Relaxed structures: CaIrMnSi2

In CaIrMnSi2, every Ir atom was replaced by Rh, Pt or Au. Each began in the structure of CaIrMnSi2, and the atoms and the lattice relaxed within its symmetry.

CaIrMnSi2 (I-4m2), spin-polarized, relaxed in optB88-vdW (VASP):
{"group": "I-4m2", "cell": {"a": 4.017, "c": 10.265}, "sites": [["Ca", "2a", 0, 0, 0], ["Ir", "2d", 0, 0.5, 0.75], ["Mn", "2c", 0, 0.5, 0.25], ["Si", "4e", 0, 0, 0.3787]]}

CaIrMnSi2 (I-4m2), spin-polarized, relaxed in N12 (VASP):
{"group": "I-4m2", "cell": {"a": 3.941, "c": 10.093}, "sites": [["Ca", "2a", 0, 0, 0], ["Ir", "2d", 0, 0.5, 0.75], ["Mn", "2c", 0, 0.5, 0.25], ["Si", "4e", 0, 0, 0.3801]]}

CaIrMnSi2 (I-4m2), spin-polarized, relaxed in r2SCAN+rVV10 (our DFT code):
{"group": "I-4m2", "cell": {"a": 3.975, "c": 10.362}, "sites": [["Ca", "2a", 0, 0, 0], ["Ir", "2d", 0, 0.5, 0.75], ["Mn", "2c", 0, 0.5, 0.25], ["Si", "4e", 0, 0, 0.3807]]}

CaIrMnSi2 (I-4m2), spin-polarized, relaxed in HSE03 (our DFT code):
{"group": "I-4m2", "cell": {"a": 4.036, "c": 10.429}, "sites": [["Ca", "2a", 0, 0, 0], ["Ir", "2d", 0, 0.5, 0.75], ["Mn", "2c", 0, 0.5, 0.25], ["Si", "4e", 0, 0, 0.3818]]}

CaIrMnSi2 (I-4m2), spin-polarized, relaxed in vdW-DF-cx (SIESTA):
{"group": "I-4m2", "cell": {"a": 3.99, "c": 10.251}, "sites": [["Ca", "2a", 0, 0, 0], ["Ir", "2d", 0, 0.5, 0.75], ["Mn", "2c", 0, 0.5, 0.25], ["Si", "4e", 0, 0, 0.3795]]}

CaRhMnSi2 (I-4m2), spin-polarized, relaxed in r2SCAN (our DFT code):
{"group": "I-4m2", "cell": {"a": 4.007, "c": 10.35}, "sites": [["Ca", "2a", 0, 0, 0], ["Mn", "2c", 0, 0.5, 0.25], ["Rh", "2d", 0, 0.5, 0.75], ["Si", "4e", 0, 0, 0.3799]]}

CaRhMnSi2 (I-4m2), spin-polarized, relaxed in PBEsol (our DFT code):
{"group": "I-4m2", "cell": {"a": 3.98, "c": 10.143}, "sites": [["Ca", "2a", 0, 0, 0], ["Mn", "2c", 0, 0.5, 0.25], ["Rh", "2d", 0, 0.5, 0.75], ["Si", "4e", 0, 0, 0.3771]]}

CaRhMnSi2 (I-4m2), spin-polarized, relaxed in optB88-vdW (VASP):
{"group": "I-4m2", "cell": {"a": 4.033, "c": 10.187}, "sites": [["Ca", "2a", 0, 0, 0], ["Mn", "2c", 0, 0.5, 0.25], ["Rh", "2d", 0, 0.5, 0.75], ["Si", "4e", 0, 0, 0.3768]]}

CaRhMnSi2 (I-4m2), spin-polarized, relaxed in r2SCAN+rVV10 (our DFT code):
{"group": "I-4m2", "cell": {"a": 3.993, "c": 10.33}, "sites": [["Ca", "2a", 0, 0, 0], ["Mn", "2c", 0, 0.5, 0.25], ["Rh", "2d", 0, 0.5, 0.75], ["Si", "4e", 0, 0, 0.3802]]}

CaRhMnSi2 (I-4m2), spin-polarized, relaxed in HSE06 (our DFT code) (doubtful):
{"group": "I-4m2", "cell": {"a": 4.034, "c": 10.488}, "sites": [["Ca", "2a", 0, 0, 0], ["Mn", "2c", 0, 0.5, 0.25], ["Rh", "2d", 0, 0.5, 0.75], ["Si", "4e", 0, 0, 0.384]]}

CaPtMnSi2 (I-4m2), spin-polarized, relaxed in PBEsol (our DFT code):
{"group": "I-4m2", "cell": {"a": 4.016, "c": 10.014}, "sites": [["Ca", "2a", 0, 0, 0], ["Mn", "2c", 0, 0.5, 0.25], ["Pt", "2d", 0, 0.5, 0.75], ["Si", "4e", 0, 0, 0.3768]]}

CaPtMnSi2 (I-4m2), spin-polarized, relaxed in optB88-vdW (VASP):
{"group": "I-4m2", "cell": {"a": 4.07, "c": 10.061}, "sites": [["Ca", "2a", 0, 0, 0], ["Mn", "2c", 0, 0.5, 0.25], ["Pt", "2d", 0, 0.5, 0.75], ["Si", "4e", 0, 0, 0.3767]]}

CaPtMnSi2 (I-4m2), spin-polarized, relaxed in r2SCAN+rVV10 (our DFT code):
{"group": "I-4m2", "cell": {"a": 4.086, "c": 10.225}, "sites": [["Ca", "2a", 0, 0, 0], ["Mn", "2c", 0, 0.5, 0.25], ["Pt", "2d", 0, 0.5, 0.75], ["Si", "4e", 0, 0, 0.3826]]}

CaPtMnSi2 (I-4m2), spin-polarized, relaxed in HSE06 (our DFT code):
{"group": "I-4m2", "cell": {"a": 4.129, "c": 10.318}, "sites": [["Ca", "2a", 0, 0, 0], ["Mn", "2c", 0, 0.5, 0.25], ["Pt", "2d", 0, 0.5, 0.75], ["Si", "4e", 0, 0, 0.3842]]}

CaAuMnSi2 (I-4m2), spin-polarized, relaxed in PBEsol (our DFT code):
{"group": "I-4m2", "cell": {"a": 4.127, "c": 10.195}, "sites": [["Au", "2d", 0, 0.5, 0.75], ["Ca", "2a", 0, 0, 0], ["Mn", "2c", 0, 0.5, 0.25], ["Si", "4e", 0, 0, 0.3838]]}

CaAuMnSi2 (I-4m2), spin-polarized, relaxed in optB88-vdW (VASP):
{"group": "I-4m2", "cell": {"a": 4.189, "c": 10.269}, "sites": [["Au", "2d", 0, 0.5, 0.75], ["Ca", "2a", 0, 0, 0], ["Mn", "2c", 0, 0.5, 0.25], ["Si", "4e", 0, 0, 0.3846]]}

CaAuMnSi2 (I-4m2), spin-polarized, relaxed in N12 (VASP):
{"group": "I-4m2", "cell": {"a": 4.071, "c": 10.13}, "sites": [["Au", "2d", 0, 0.5, 0.75], ["Ca", "2a", 0, 0, 0], ["Mn", "2c", 0, 0.5, 0.25], ["Si", "4e", 0, 0, 0.3853]]}

CaAuMnSi2 (I-4m2), spin-polarized, relaxed in r2SCAN+rVV10 (our DFT code):
{"group": "I-4m2", "cell": {"a": 4.176, "c": 10.355}, "sites": [["Au", "2d", 0, 0.5, 0.75], ["Ca", "2a", 0, 0, 0], ["Mn", "2c", 0, 0.5, 0.25], ["Si", "4e", 0, 0, 0.3871]]}

CaAuMnSi2 (I-4m2), spin-polarized, relaxed in HSE06 (our DFT code):
{"group": "I-4m2", "cell": {"a": 4.215, "c": 10.511}, "sites": [["Au", "2d", 0, 0.5, 0.75], ["Ca", "2a", 0, 0, 0], ["Mn", "2c", 0, 0.5, 0.25], ["Si", "4e", 0, 0, 0.389]]}

CaAuMnSi2 (I-4m2), spin-polarized, relaxed in HSE03 (our DFT code):
{"group": "I-4m2", "cell": {"a": 4.218, "c": 10.513}, "sites": [["Au", "2d", 0, 0.5, 0.75], ["Ca", "2a", 0, 0, 0], ["Mn", "2c", 0, 0.5, 0.25], ["Si", "4e", 0, 0, 0.3889]]}

CaAuMnSi2 (I-4m2), spin-polarized, relaxed in vdW-DF-cx (SIESTA):
{"group": "I-4m2", "cell": {"a": 4.165, "c": 10.272}, "sites": [["Au", "2d", 0, 0.5, 0.75], ["Ca", "2a", 0, 0, 0], ["Mn", "2c", 0, 0.5, 0.25], ["Si", "4e", 0, 0, 0.3848]]}
